Relaxed structures: SnGe6Si

In SnGe6Si, one Si atom in 4 was replaced by B or Mn. All runs used one cell of 32 atoms, in which the atoms and the lattice relaxed.

SnGe6Si (Cm), relaxed in PBEsol:
{"group": "Cm", "cell": {"a": 15.079, "b": 4.057, "c": 7.026, "beta": 117.55}, "sites": [["Ge", "2a", 0.0305, 0.5, 0.852], ["Ge", "2a", 0.2148, 0.5, 0.0472], ["Ge", "2a", 0.2202, 0, 0.5537], ["Ge", "2a", 0.2747, 0, 0.9433], ["Ge", "2a", 0.2814, 0.5, 0.4446], ["Ge", "2a", 0.4691, 0.5, 0.6298], ["Si", "2a", 0.0392, 0, 0.3859], ["Sn", "2a", 0.47, 0, 0.1435]]}

B substituting for Si in SnGe6Si (Cm), 1 in 4, relaxed in PBEsol:
32
Lattice="3.2103 -4.0148 -6.1654 3.2103 4.0148 -6.1654 11.7383 4.0148 6.2035" pbc="T T T"
Ge 5.669 0 -10.064
Ge 7.878 0 -8.913
Si 11.324 2.005 -8.542
Sn 4.079 -2.193 -7.187
Sn 4.079 2.193 -7.187
Ge 7.561 0 -6.459
Ge 6.328 -2.032 -5.848
Ge 6.328 2.032 -5.848
Ge 13.889 4.015 -5.788
Ge 9.701 0 -5.253
Ge 9.777 4.015 -5.204
Ge 10.001 1.984 -3.846
Ge 2.303 0 -3.73
Ge 5.931 -1.995 -3.422
Ge 5.931 1.995 -3.422
Ge 13.449 4.015 -3.374
Ge 4.619 0 -2.726
Ge 12.234 1.955 -2.717
Ge 12.234 6.075 -2.717
Si 8.114 2.01 -2.377
Si 15.603 4.015 -2.3
Sn 8.397 0 -0.86
Sn 8.392 4.015 -0.84
Ge 4.441 0 -0.253
Ge 11.915 2.017 -0.26
Ge 11.915 6.013 -0.26
Ge 10.67 4.015 0.429
Ge 14.047 2.042 0.95
Ge 14.047 5.988 0.95
Ge 6.79 2.031 2.32
Ge 10.495 4.015 2.896
B 12.403 4.015 3.815

B substituting for Si in SnGe6Si (Cm), 1 in 4, relaxed in r2SCAN:
32
Lattice="3.2166 -4.0188 -6.1753 3.2166 4.0188 -6.1753 11.7631 4.0188 6.2143" pbc="T T T"
Ge 5.685 0 -10.079
Ge 7.897 0 -8.927
Si 11.351 2.007 -8.552
Sn 4.089 -2.189 -7.19
Sn 4.089 2.189 -7.19
Ge 7.583 0 -6.468
Ge 6.345 -2.031 -5.853
Ge 6.345 2.031 -5.853
Ge 13.912 4.019 -5.797
Ge 9.725 0 -5.259
Ge 9.788 4.019 -5.219
Ge 10.016 1.989 -3.854
Ge 2.313 0 -3.744
Ge 5.95 -1.999 -3.425
Ge 5.95 1.999 -3.425
Ge 13.482 4.019 -3.379
Ge 4.634 0 -2.734
Ge 12.255 1.963 -2.721
Ge 12.255 6.075 -2.721
Si 8.135 2.012 -2.377
Si 15.638 4.019 -2.309
Sn 8.411 0 -0.857
Sn 8.411 4.019 -0.837
Ge 4.443 0 -0.258
Ge 11.935 2.016 -0.26
Ge 11.935 6.022 -0.26
Ge 10.695 4.019 0.429
Ge 14.067 2.039 0.95
Ge 14.067 5.999 0.95
Ge 6.8 2.029 2.321
Ge 10.509 4.019 2.897
B 12.429 4.019 3.821

Mn substituting for Si in SnGe6Si (Cm), 1 in 4, spin-polarized, relaxed in PBEsol:
32
Lattice="3.3572 -4.0156 -6.1478 3.3572 4.0156 -6.1478 11.9479 4.0156 6.0166" pbc="T T T"
Ge 5.937 0 -10.079
Ge 8.167 0 -8.935
Si 11.704 1.932 -8.52
Sn 4.297 -2.267 -7.282
Sn 4.297 2.267 -7.282
Ge 7.834 0 -6.488
Ge 6.572 -2.049 -5.923
Ge 6.572 2.049 -5.923
Ge 14.262 4.016 -5.839
Ge 10.043 4.016 -5.332
Ge 9.971 0 -5.231
Ge 2.859 0 -3.916
Ge 10.175 2.051 -3.889
Ge 6.194 -2.075 -3.478
Ge 6.194 2.075 -3.478
Ge 13.795 4.016 -3.435
Ge 5.033 0 -2.823
Ge 12.355 2.104 -2.72
Ge 12.355 5.927 -2.72
Si 16.036 4.016 -2.504
Si 8.347 2.084 -2.372
Sn 8.606 0 -0.944
Sn 8.639 4.016 -0.724
Ge 4.559 0 -0.392
Ge 12.168 2.046 -0.249
Ge 12.168 5.985 -0.249
Ge 10.955 4.016 0.619
Ge 14.459 2.009 0.684
Ge 14.459 6.022 0.684
Ge 6.818 1.965 2.258
Mn 12.563 4.016 2.926
Ge 10.205 4.016 3.09

Mn substituting for Si in SnGe6Si (Cm), 1 in 4, spin-polarized, relaxed in r2SCAN (doubtful: this method may have relaxed the cell to another structure than the given one):
32
Lattice="3.3306 -4.0307 -6.188 3.3306 4.0307 -6.188 12.0061 4.0307 6.1395" pbc="T T T"
Ge 5.894 0 -10.108
Ge 8.153 0 -8.972
Si 11.685 1.977 -8.566
Sn 4.284 -2.158 -7.181
Sn 4.284 2.158 -7.181
Ge 7.857 0 -6.503
Ge 6.587 -2.032 -5.902
Ge 6.587 2.032 -5.902
Ge 14.258 4.031 -5.829
Ge 10.002 0 -5.258
Ge 10.014 4.031 -5.329
Ge 2.815 0 -3.939
Ge 10.192 2.05 -3.896
Ge 6.193 -2.06 -3.462
Ge 6.193 2.06 -3.462
Ge 13.797 4.031 -3.413
Ge 4.986 0 -2.824
Ge 12.394 2.075 -2.722
Ge 12.394 5.986 -2.722
Si 8.355 2.053 -2.378
Si 16.029 4.031 -2.432
Sn 8.617 0 -0.893
Sn 8.627 4.031 -0.795
Ge 4.552 0 -0.366
Ge 12.179 2.047 -0.239
Ge 12.179 6.014 -0.239
Ge 10.92 4.031 0.538
Ge 14.427 2.014 0.814
Ge 14.427 6.047 0.814
Ge 6.861 1.981 2.292
Ge 10.27 4.031 2.977
Mn 12.662 4.031 3.293
